Trigonal YRh2PdGa4 from first principles

The starting structure is a calculated one from the Alexandria database (agm004792521).

Method
The geometry is from r2SCAN (our DFT code, 500 eV cutoff) under symmetry constraints. Single-point runs followed with the hybrid HSE06 (our DFT code). Values from PBEsol (our DFT code) and the machine-learned potential PET-MAD-S 1.6 follow a separate relaxation.

Computing times, on virtual CPUs of a shared Intel Xeon server
Method | k-points | One run
r2SCAN (our DFT code) | 10×10×10 | 2.1 min on 2 CPUs
r2SCAN (VASP) | 10×10×10 | not given
PBEsol (our DFT code) | 10×10×10 | 1.7 min on 1 CPU
r2SCAN (our DFT code, second run) | 10×10×10 | 2.3 min on 1 CPU
HSE06 (our DFT code) | 10×10×10 | 95 s on 16 CPUs
HSE12s (our DFT code) | 10×10×10 | 1.9 min on 16 CPUs
PET-MAD-S 1.6 | n/a | under 1 s on 1 CPU
One run is the wall time to compute the 8-atom cell from scratch, at fixed geometry with those k-points, plus any analysis of its bands, orbitals and charges, which differs between methods.

HSE06 tends to make a metal's bands too wide and its moments too large, so a GGA is often nearer to measurement. The density of states is a broadened average over interpolated bands, and can be 20% or more from the value at the Fermi level itself.

Properties
Property | r2SCAN | HSE06 | PBEsol | PET-MAD-S 1.6
Formation energy (eV/atom) | −0.712 | n/a | −0.693 | −0.717
Volume per atom (Å³) | 16.54 | n/a | 16.18 | 16.44
Bulk modulus (GPa) | n/a | n/a | 124 | 112
Density of states at E_F (states/eV per atom) | 0.41 | 0.34 | 0.45 | n/a
Shear modulus (GPa) | n/a | n/a | 44 | 45
Debye temperature from elasticity (K) | n/a | n/a | 297 | 299
Highest phonon at Γ (cm⁻¹) | n/a | n/a | 215 | 219

It has no band gap in r2SCAN. It has none in HSE06 or HSE12s either.

Stability
At 0 K, PBEsol finds no imaginary vibration at the zone centre.

Structure
data_YRh2PdGa4
_symmetry_space_group_name_H-M 'R-3m'
_symmetry_Int_Tables_number 166
_cell_length_a 4.219
_cell_length_b 4.219
_cell_length_c 25.75
_cell_angle_alpha 90
_cell_angle_beta 90
_cell_angle_gamma 120
loop_
_atom_site_label
_atom_site_fract_x
_atom_site_fract_y
_atom_site_fract_z
Ga1 0 0 0.129
Ga2 0 0 0.3991
Y1 0 0 0
Rh1 0 0 0.2324
Pd1 0 0 0.5